Relaxed structures: ScPtZn

One point defect at a time was put into ScPtZn: Sc-on-Zn antisite; Zn interstitial; B interstitial. The perfect cell has 36 atoms. Its lattice was held, and the atoms relaxed.

ScPtZn (Cmcm), relaxed in r2SCAN:
{"group": "Cmcm", "cell": {"a": 4.233, "b": 9.249, "c": 5.241}, "sites": [["Pt", "4c", 0, 0.4011, 0.75], ["Sc", "4c", 0, 0.2897, 0.25], ["Zn", "4a", 0, 0, 0]]}

ScPtZn (Cmcm), relaxed in r2SCAN+D3(BJ)-ATM:
{"group": "Cmcm", "cell": {"a": 4.226, "b": 9.204, "c": 5.224}, "sites": [["Pt", "4c", 0, 0.401, 0.75], ["Sc", "4c", 0, 0.2898, 0.25], ["Zn", "4a", 0, 0, 0]]}

A neutral Sc-on-Zn antisite in ScPtZn (Cmcm), 36-atom cell, relaxed in r2SCAN:
{"group": "C2/m", "cell": {"a": 13.979, "b": 12.7, "c": 9.249, "beta": 131.43}, "sites": [["Pt", "4i", 0.1213, 0.5, 0.218], ["Pt", "4i", 0.124, 0, 0.7294], ["Pt", "8j", 0.1247, 0.3321, 0.7227], ["Pt", "8j", 0.1276, 0.1676, 0.2279], ["Sc", "2a", 0, 0, 0], ["Sc", "4i", 0.127, 0.5, 0.9147], ["Sc", "4i", 0.1306, 0, 0.4294], ["Sc", "8j", 0.1222, 0.3349, 0.4126], ["Sc", "8j", 0.1266, 0.1704, 0.9155], ["Zn", "2d", 0, 0.5, 0.5], ["Zn", "4g", 0, 0.3319, 0], ["Zn", "4h", 0, 0.1655, 0.5], ["Zn", "4i", 0.2405, 0.5, 0.7322], ["Zn", "8j", 0.2496, 0.1646, 0.7503]]}

A neutral Sc-on-Zn antisite in ScPtZn (Cmcm), 36-atom cell, relaxed in PBEsol:
{"group": "C2/m", "cell": {"a": 13.845, "b": 12.689, "c": 9.121, "beta": 131.21}, "sites": [["Pt", "4i", 0.121, 0.5, 0.2176], ["Pt", "4i", 0.1238, 0, 0.7296], ["Pt", "8j", 0.1249, 0.3322, 0.7223], ["Pt", "8j", 0.1274, 0.1673, 0.2278], ["Sc", "2a", 0, 0, 0], ["Sc", "4i", 0.1272, 0.5, 0.9148], ["Sc", "4i", 0.1308, 0, 0.43], ["Sc", "8j", 0.1222, 0.3347, 0.4126], ["Sc", "8j", 0.1265, 0.1704, 0.9156], ["Zn", "2d", 0, 0.5, 0.5], ["Zn", "4g", 0, 0.3318, 0], ["Zn", "4h", 0, 0.1654, 0.5], ["Zn", "4i", 0.2407, 0.5, 0.7314], ["Zn", "8j", 0.2498, 0.1645, 0.7507]]}

A neutral Sc-on-Zn antisite in ScPtZn (Cmcm), 36-atom cell, relaxed in r2SCAN+D3(BJ)-ATM:
{"group": "C2/m", "cell": {"a": 13.924, "b": 12.678, "c": 9.204, "beta": 131.38}, "sites": [["Pt", "4i", 0.1212, 0.5, 0.218], ["Pt", "4i", 0.1239, 0, 0.7297], ["Pt", "8j", 0.1247, 0.3321, 0.7228], ["Pt", "8j", 0.1276, 0.1676, 0.2282], ["Sc", "2a", 0, 0, 0], ["Sc", "4i", 0.1271, 0.5, 0.9148], ["Sc", "4i", 0.1306, 0, 0.4296], ["Sc", "8j", 0.1222, 0.3349, 0.4127], ["Sc", "8j", 0.1266, 0.1704, 0.9157], ["Zn", "2d", 0, 0.5, 0.5], ["Zn", "4g", 0, 0.3318, 0], ["Zn", "4h", 0, 0.1655, 0.5], ["Zn", "4i", 0.2404, 0.5, 0.7319], ["Zn", "8j", 0.2496, 0.1646, 0.7502]]}

A neutral Zn interstitial in ScPtZn (Cmcm), 36-atom cell, relaxed in r2SCAN:
{"group": "C2/m", "cell": {"a": 13.979, "b": 12.7, "c": 9.249, "beta": 131.43}, "sites": [["Pt", "4i", 0.1196, 0, 0.0243], ["Pt", "4i", 0.1241, 0.5, 0.5139], ["Pt", "8j", 0.1209, 0.3362, 0.0217], ["Pt", "8j", 0.1231, 0.1669, 0.5294], ["Sc", "4i", 0.1284, 0, 0.3426], ["Sc", "4i", 0.1378, 0.5, 0.8336], ["Sc", "8j", 0.1254, 0.1678, 0.8371], ["Sc", "8j", 0.1289, 0.3197, 0.3417], ["Zn", "2c", 0, 0, 0.5], ["Zn", "4g", 0, 0.1676, 0], ["Zn", "4h", 0, 0.3364, 0.5], ["Zn", "4i", 0.0475, 0.5, 0.1598], ["Zn", "4i", 0.2431, 0, 0.7574], ["Zn", "8j", 0.2494, 0.1665, 0.2482]]}

A neutral Zn interstitial in ScPtZn (Cmcm), 36-atom cell, relaxed in PBEsol:
{"group": "C2/m", "cell": {"a": 13.845, "b": 12.689, "c": 9.121, "beta": 131.21}, "sites": [["Pt", "4i", 0.1193, 0, 0.024], ["Pt", "4i", 0.1237, 0.5, 0.5142], ["Pt", "8j", 0.1203, 0.3367, 0.0221], ["Pt", "8j", 0.1231, 0.1669, 0.5305], ["Sc", "4i", 0.1292, 0, 0.3436], ["Sc", "4i", 0.1376, 0.5, 0.8342], ["Sc", "8j", 0.1254, 0.168, 0.8372], ["Sc", "8j", 0.1291, 0.3193, 0.3419], ["Zn", "2c", 0, 0, 0.5], ["Zn", "4g", 0, 0.1676, 0], ["Zn", "4h", 0, 0.3365, 0.5], ["Zn", "4i", 0.0508, 0.5, 0.1628], ["Zn", "4i", 0.2411, 0, 0.7587], ["Zn", "8j", 0.2496, 0.1663, 0.248]]}

A neutral Zn interstitial in ScPtZn (Cmcm), 36-atom cell, relaxed in r2SCAN+D3(BJ)-ATM:
{"group": "C2/m", "cell": {"a": 13.924, "b": 12.678, "c": 9.204, "beta": 131.38}, "sites": [["Pt", "4i", 0.1197, 0, 0.0242], ["Pt", "4i", 0.124, 0.5, 0.5139], ["Pt", "8j", 0.1208, 0.3364, 0.0217], ["Pt", "8j", 0.1231, 0.1668, 0.5295], ["Sc", "4i", 0.1286, 0, 0.3427], ["Sc", "4i", 0.1376, 0.5, 0.8337], ["Sc", "8j", 0.1254, 0.1678, 0.8371], ["Sc", "8j", 0.1289, 0.3196, 0.3416], ["Zn", "2c", 0, 0, 0.5], ["Zn", "4g", 0, 0.1676, 0], ["Zn", "4h", 0, 0.3364, 0.5], ["Zn", "4i", 0.0487, 0.5, 0.1606], ["Zn", "4i", 0.2424, 0, 0.7576], ["Zn", "8j", 0.2495, 0.1665, 0.2482]]}

A neutral B interstitial in ScPtZn (Cmcm), 36-atom cell, relaxed in r2SCAN:
{"group": "Imm2", "cell": {"a": 10.481, "b": 12.7, "c": 9.249}, "sites": [["B", "2b", 0, 0.5, 0.3234], ["Pt", "2a", 0, 0, 0.0236], ["Pt", "2b", 0, 0.5, 0.5411], ["Pt", "4c", 0.2481, 0.5, 0.7207], ["Pt", "4d", 0, 0.1631, 0.5283], ["Pt", "4d", 0, 0.3293, 0.0222], ["Pt", "8e", 0.2463, 0.171, 0.7242], ["Sc", "2a", 0, 0, 0.331], ["Sc", "2b", 0, 0.5, 0.8425], ["Sc", "4c", 0.2432, 0.5, 0.4094], ["Sc", "4d", 0, 0.166, 0.8354], ["Sc", "4d", 0, 0.316, 0.3266], ["Sc", "8e", 0.2488, 0.3377, 0.9164], ["Zn", "4c", 0.1227, 0.5, 0.1325], ["Zn", "4c", 0.1277, 0, 0.6261], ["Zn", "8e", 0.1225, 0.3327, 0.625], ["Zn", "8e", 0.1288, 0.1643, 0.1184]]}

A neutral B interstitial in ScPtZn (Cmcm), 36-atom cell, relaxed in PBEsol:
{"group": "Imm2", "cell": {"a": 10.415, "b": 12.689, "c": 9.121}, "sites": [["B", "2b", 0, 0.5, 0.3214], ["Pt", "2a", 0, 0, 0.0237], ["Pt", "2b", 0, 0.5, 0.5417], ["Pt", "4c", 0.248, 0.5, 0.7206], ["Pt", "4d", 0, 0.1632, 0.5288], ["Pt", "4d", 0, 0.3297, 0.0228], ["Pt", "8e", 0.2469, 0.1706, 0.7242], ["Sc", "2a", 0, 0, 0.331], ["Sc", "2b", 0, 0.5, 0.8426], ["Sc", "4c", 0.2429, 0.5, 0.4101], ["Sc", "4d", 0, 0.1662, 0.8353], ["Sc", "4d", 0, 0.3167, 0.3275], ["Sc", "8e", 0.249, 0.3374, 0.9163], ["Zn", "4c", 0.1237, 0.5, 0.1303], ["Zn", "4c", 0.1273, 0, 0.6264], ["Zn", "8e", 0.1227, 0.3325, 0.6251], ["Zn", "8e", 0.1287, 0.1645, 0.1184]]}

A neutral B interstitial in ScPtZn (Cmcm), 36-atom cell, relaxed in r2SCAN+D3(BJ)-ATM:
{"group": "Imm2", "cell": {"a": 10.449, "b": 12.678, "c": 9.204}, "sites": [["B", "2b", 0, 0.5, 0.3224], ["Pt", "2a", 0, 0, 0.0234], ["Pt", "2b", 0, 0.5, 0.5409], ["Pt", "4c", 0.2481, 0.5, 0.7207], ["Pt", "4d", 0, 0.1631, 0.5284], ["Pt", "4d", 0, 0.3294, 0.0222], ["Pt", "8e", 0.2465, 0.1709, 0.7246], ["Sc", "2a", 0, 0, 0.331], ["Sc", "2b", 0, 0.5, 0.8422], ["Sc", "4c", 0.2434, 0.5, 0.4097], ["Sc", "4d", 0, 0.1661, 0.8354], ["Sc", "4d", 0, 0.3161, 0.3269], ["Sc", "8e", 0.2488, 0.3377, 0.9165], ["Zn", "4c", 0.1231, 0.5, 0.1316], ["Zn", "4c", 0.1276, 0, 0.6263], ["Zn", "8e", 0.1226, 0.3327, 0.6249], ["Zn", "8e", 0.1288, 0.1644, 0.1184]]}
